Crystal record: Ag4In3GaO8 (P-3m1)

Ag4In3GaO8 was derived from Cu4In3GaO8 (P-3m1; itself made from CuInO2 by substitution) by replacing Cu by Ag.

We optimised the atoms and lattice with plane-wave r2SCAN in our DFT code, keeping the symmetry. We then ran the hybrid HSE06 (our DFT code) on the result.

Computing times, on virtual CPUs of a shared AMD EPYC server
Method | k-points | One run
r2SCAN (our DFT code) | 11×11×2 | 98 s on 1 CPU
MVS (VASP) | 11×11×2 | not given
MS2 (VASP) | 11×11×2 | not given
HSE06 (our DFT code) | 6×6×1 | 45 s on 2 CPUs
PBE0-1/3 (our DFT code) | 6×6×1 | 58 s on 2 CPUs
One run is the wall time to compute the 16-atom cell from scratch, at fixed geometry with those k-points, plus any analysis of its bands, orbitals and charges, which differs between methods.

For the thermal conductivity, force constants were fitted to randomly displaced supercells, with k-meshes of their own, for the phonons' Boltzmann equation with three-phonon, four-phonon and isotope scattering. The crystal is perfect, ordered and at its 0 K volume, and conduction and scattering by electrons are left out. With r2SCAN or PBEsol, half of about 90 measured crystals came within a fifth and nine in ten within a factor of 2, not counting the softest and most anharmonic, for which no value is given. Heat that tunnels between modes is added, by Wigner's formula. A random alloy can conduct several times less than an ordered one, and tens of times less if its masses differ widely. A learned potential lacks long-range dipole forces, and is typically 10 to 25% from DFT.

The crystal is trigonal, P-3m1 (No. 164), with a = 3.206 Å, c = 25.237 Å. Its sites are O 2d (2/3, 1/3, 0.2094), 2d (2/3, 1/3, 0.0441), 2d (1/3, 2/3, 0.2976), 2d (1/3, 2/3, 0.4632); Ag 2d (2/3, 1/3, 0.1268), 2d (1/3, 2/3, 0.3803); Ga 1b (0, 0, 1/2); In 2c (0, 0, 0.2535), 1a (0, 0, 0).

Property | Method and value
Band gap (eV) | r2SCAN gives 0.78, HSE06 gives 1.68
Formation energy (eV/atom) | r2SCAN gives −1.251
Volume per atom (Å³) | r2SCAN gives 14.04
Mean lattice thermal conductivity at 300 K (W/(m K)) | r2SCAN gives 9.93

In r2SCAN the gap is indirect; the valence edge is mainly Ag d and O p. PBE0-1/3 typically makes a semiconductor's gap 1.1 eV too wide. The hybrid PBE0-1/3 in our DFT code disagrees on the band gap, giving 3.11 eV. All-electron PBEsol in the program FLEUR disagrees on the band gap, giving 0.30 eV.

At 0 K, r2SCAN finds no imaginary vibration at the zone centre.